Relaxed structures: Hf4Nb

In Hf4Nb at 0.5 GPa, every Nb atom was replaced by V, Ta or W. Each began in the structure of Hf4Nb, and the atoms and the lattice relaxed at 0.5 GPa within its symmetry.

Hf4Ta (P-3m1), at 0.5 GPa, relaxed in LDA (VASP):
{"group": "P-3m1", "cell": {"a": 3.057, "c": 24.767}, "sites": [["Hf", "2d", "1/3", "2/3", 0.0508], ["Hf", "2d", "1/3", "2/3", 0.2536], ["Hf", "2d", "1/3", "2/3", 0.6443], ["Hf", "2d", "1/3", "2/3", 0.8482], ["Ta", "2d", "1/3", "2/3", 0.4526]]}

Hf4W (P-3m1), at 0.5 GPa, relaxed in LDA (VASP):
{"group": "P-3m1", "cell": {"a": 3.092, "c": 23.885}, "sites": [["Hf", "2d", "1/3", "2/3", 0.0522], ["Hf", "2d", "1/3", "2/3", 0.2602], ["Hf", "2d", "1/3", "2/3", 0.6346], ["Hf", "2d", "1/3", "2/3", 0.8441], ["W", "2d", "1/3", "2/3", 0.4608]]}
